Relaxed structures: Zn2GaAl

Biaxial strain was applied to Zn2GaAl in the (001) plane. Positive strain is tensile. Indices refer to the conventional cell of the ordered crystal (C2/m). The atoms and the rest of the lattice relaxed, so that the only stress is the imposed one.

Zn2GaAl (C2/m), relaxed in r2SCAN:
{"group": "C2/m", "cell": {"a": 9.098, "b": 2.815, "c": 4.931, "beta": 101.03}, "sites": [["Al", "2d", 0, 0.5, 0.5], ["Ga", "2a", 0, 0, 0], ["Zn", "4i", 0.2482, 0, 0.7447]]}

Zn2GaAl (C2/m), relaxed in PBEsol:
{"group": "C2/m", "cell": {"a": 9.078, "b": 2.812, "c": 4.925, "beta": 101.12}, "sites": [["Al", "2d", 0, 0.5, 0.5], ["Ga", "2a", 0, 0, 0], ["Zn", "4i", 0.2485, 0, 0.7457]]}

Zn2GaAl (C2/m), relaxed in HSE06 (doubtful: it relaxed to a cell whose proportions differ from the given one's by over 8%):
{"group": "C2/m", "cell": {"a": 9.181, "b": 2.979, "c": 4.775, "beta": 97.7}, "sites": [["Al", "2d", 0, 0.5, 0.5], ["Ga", "2a", 0, 0, 0], ["Zn", "4i", 0.2482, 0, 0.7451]]}

Zn2GaAl (C2/m), -2.4% biaxial strain in the (001) plane, relaxed in r2SCAN:
{"group": "C2/m", "cell": {"a": 8.883, "b": 2.747, "c": 5.025, "beta": 101.86}, "sites": [["Al", "2d", 0, 0.5, 0.5], ["Ga", "2a", 0, 0, 0], ["Zn", "4i", 0.2489, 0, 0.7441]]}

Zn2GaAl (C2/m), -2.4% biaxial strain in the (001) plane, relaxed in PBEsol:
{"group": "C2/m", "cell": {"a": 8.861, "b": 2.744, "c": 5.022, "beta": 101.72}, "sites": [["Al", "2d", 0, 0.5, 0.5], ["Ga", "2a", 0, 0, 0], ["Zn", "4i", 0.2489, 0, 0.7452]]}

Zn2GaAl (C2/m), -2.4% biaxial strain in the (001) plane, relaxed in HSE06:
{"group": "C2/m", "cell": {"a": 8.96, "b": 2.907, "c": 5.049, "beta": 101.13}, "sites": [["Al", "2d", 0, 0.5, 0.5], ["Ga", "2a", 0, 0, 0], ["Zn", "4i", 0.2488, 0, 0.7443]]}

Zn2GaAl (C2/m), -1.2% biaxial strain in the (001) plane, relaxed in r2SCAN:
{"group": "C2/m", "cell": {"a": 8.994, "b": 2.781, "c": 4.983, "beta": 101.65}, "sites": [["Al", "2d", 0, 0.5, 0.5], ["Ga", "2a", 0, 0, 0], ["Zn", "4i", 0.2487, 0, 0.7446]]}

Zn2GaAl (C2/m), -1.2% biaxial strain in the (001) plane, relaxed in PBEsol:
{"group": "C2/m", "cell": {"a": 8.972, "b": 2.778, "c": 4.974, "beta": 101.55}, "sites": [["Al", "2d", 0, 0.5, 0.5], ["Ga", "2a", 0, 0, 0], ["Zn", "4i", 0.2488, 0, 0.7457]]}

Zn2GaAl (C2/m), -1.2% biaxial strain in the (001) plane, relaxed in HSE06 (doubtful: it relaxed to a cell whose proportions differ from the given one's by over 8%):
{"group": "C2/m", "cell": {"a": 9.073, "b": 2.943, "c": 4.803, "beta": 97.88}, "sites": [["Al", "2d", 0, 0.5, 0.5], ["Ga", "2a", 0, 0, 0], ["Zn", "4i", 0.2483, 0, 0.7448]]}

Zn2GaAl (C2/m), +1.2% biaxial strain in the (001) plane, relaxed in r2SCAN:
{"group": "C2/m", "cell": {"a": 9.206, "b": 2.848, "c": 4.815, "beta": 98.96}, "sites": [["Al", "2d", 0, 0.5, 0.5], ["Ga", "2a", 0, 0, 0], ["Zn", "4i", 0.2471, 0, 0.7447]]}

Zn2GaAl (C2/m), +1.2% biaxial strain in the (001) plane, relaxed in PBEsol:
{"group": "C2/m", "cell": {"a": 9.184, "b": 2.845, "c": 4.832, "beta": 99.52}, "sites": [["Al", "2d", 0, 0.5, 0.5], ["Ga", "2a", 0, 0, 0], ["Zn", "4i", 0.2477, 0, 0.7456]]}

Zn2GaAl (C2/m), +1.2% biaxial strain in the (001) plane, relaxed in HSE06:
{"group": "C2/m", "cell": {"a": 9.292, "b": 3.014, "c": 4.75, "beta": 97.65}, "sites": [["Al", "2d", 0, 0.5, 0.5], ["Ga", "2a", 0, 0, 0], ["Zn", "4i", 0.2481, 0, 0.7452]]}

Zn2GaAl (C2/m), +2.4% biaxial strain in the (001) plane, relaxed in r2SCAN:
{"group": "C2/m", "cell": {"a": 9.314, "b": 2.882, "c": 4.713, "beta": 97.76}, "sites": [["Al", "2d", 0, 0.5, 0.5], ["Ga", "2a", 0, 0, 0], ["Zn", "4i", 0.2468, 0, 0.7447]]}

Zn2GaAl (C2/m), +2.4% biaxial strain in the (001) plane, relaxed in PBEsol:
{"group": "C2/m", "cell": {"a": 9.291, "b": 2.879, "c": 4.71, "beta": 97.92}, "sites": [["Al", "2d", 0, 0.5, 0.5], ["Ga", "2a", 0, 0, 0], ["Zn", "4i", 0.2474, 0, 0.7458]]}

Zn2GaAl (C2/m), +2.4% biaxial strain in the (001) plane, relaxed in HSE06:
{"group": "C2/m", "cell": {"a": 9.406, "b": 3.05, "c": 4.654, "beta": 96.2}, "sites": [["Al", "2d", 0, 0.5, 0.5], ["Ga", "2a", 0, 0, 0], ["Zn", "4i", 0.248, 0, 0.7457]]}

Zn2GaAl (C2/m), +2.4% biaxial strain in the (001) plane, other dimensions held, relaxed in r2SCAN:
{"group": "C2/m", "cell": {"a": 9.319, "b": 2.882, "c": 4.934, "beta": 101.26}, "sites": [["Al", "2d", 0, 0.5, 0.5], ["Ga", "2a", 0, 0, 0], ["Zn", "4i", 0.2476, 0, 0.7439]]}

Zn2GaAl (C2/m), +2.4% biaxial strain in the (001) plane, other dimensions held, relaxed in PBEsol:
{"group": "C2/m", "cell": {"a": 9.297, "b": 2.879, "c": 4.928, "beta": 101.34}, "sites": [["Al", "2d", 0, 0.5, 0.5], ["Ga", "2a", 0, 0, 0], ["Zn", "4i", 0.248, 0, 0.7453]]}

Zn2GaAl (C2/m), +2.4% biaxial strain in the (001) plane, other dimensions held, relaxed in HSE06 (doubtful: it relaxed to a cell whose proportions differ from the given one's by over 8%):
{"group": "C2/m", "cell": {"a": 9.405, "b": 3.05, "c": 4.777, "beta": 97.89}, "sites": [["Al", "2d", 0, 0.5, 0.5], ["Ga", "2a", 0, 0, 0], ["Zn", "4i", 0.2479, 0, 0.7449]]}
